Relaxed structures: Au4InSi

Films of Au4InSi with (100) faces were cut to different thicknesses. Each has the bulk's composition, and bare surfaces. Indices refer to the conventional cell of the ordered crystal (P-1). The in-plane lattice was held at the bulk's, and all atoms relaxed.

The (100) surface of Au4InSi (P-1), 4.5 Å film, relaxed in PBEsol:
12
Lattice="7.7157 -0.0016 0 -1.4106 6.4703 0 0 0 15.7792" pbc="T T F"
In 7.328 0.814 6.335
Au 4.892 2.105 6.484
Au 2.224 6.157 6.611
Si 0.967 4.171 7.002
Au 6.272 4.578 6.991
Au 2.142 2.061 7.154
Au 3.997 5.084 8.626
Au -0.133 2.568 8.788
Si 5.173 2.974 8.777
Au 3.915 0.989 9.169
Au 1.247 5.041 9.295
In -1.189 6.332 9.444

The (100) surface of Au4InSi (P-1), 8.9 Å film, relaxed in PBEsol:
24
Lattice="7.7157 -0.0016 0 -1.4106 6.4703 0 0 0 20.232" pbc="T T F"
In 7.079 1.183 6.552
Si 0.964 4.478 6.643
Au 1.908 2.259 6.785
Au 4.736 2.551 6.795
Au 3.625 0.022 6.974
Au 6.377 4.847 7.164
Au 4.37 6.029 8.791
Au 2.067 4.268 8.895
Si 5.113 3.637 9.009
In 1.208 0.17 9.06
Au -0.289 2.764 9.24
Au 3.524 1.73 9.263
Au 6.262 5.058 10.992
Au 2.449 6.093 10.969
In 6.176 1.183 11.172
Si 0.86 4.186 11.223
Au 3.907 3.554 11.337
Au 1.603 1.794 11.441
Au -0.403 2.976 13.068
Au 3.759 1.33 13.258
Au 1.238 5.271 13.437
Au 4.066 5.564 13.447
Si 5.01 3.344 13.589
In 0.305 0.169 13.68

The (100) surface of Au4InSi (P-1), 13.4 Å film, relaxed in PBEsol:
36
Lattice="7.7157 -0.0016 0 -1.4106 6.4703 0 0 0 24.6848" pbc="T T F"
In 5.72 0.317 6.21
Au 3.095 0.932 6.484
Au 4.997 2.928 6.477
Si 0.78 5.279 6.963
Au 2.273 3.468 7.242
Au 6.099 5.225 7.453
In 0.506 1.492 7.893
Si 4.455 3.691 8.749
Au 3.146 5.753 8.69
Au 0.385 5.7 9.403
Au 3.318 1.683 9.522
Au 6.697 3.191 9.56
In 5.751 0.771 10.722
Au 0.814 1.595 10.944
Au 3.477 4.138 11.065
Si 0.919 4.041 11.293
Au 6.249 5.347 11.546
Au 1.507 6.424 11.863
Au 4.3 2.076 12.822
Au -0.441 3.152 13.139
Si 4.889 4.459 13.392
Au 2.331 4.362 13.62
Au 6.405 0.434 13.74
In 1.467 1.258 13.963
Au -0.889 5.309 15.125
Au 3.901 0.346 15.163
Au 5.423 2.8 15.282
Si 1.353 4.808 15.936
Au 2.662 2.747 15.995
In 6.712 0.537 16.792
Au -0.291 3.274 17.232
Au 3.534 5.032 17.443
Si 5.028 3.22 17.722
Au 4.124 1.097 18.201
Au 0.811 5.571 18.207
In 1.499 1.712 18.475
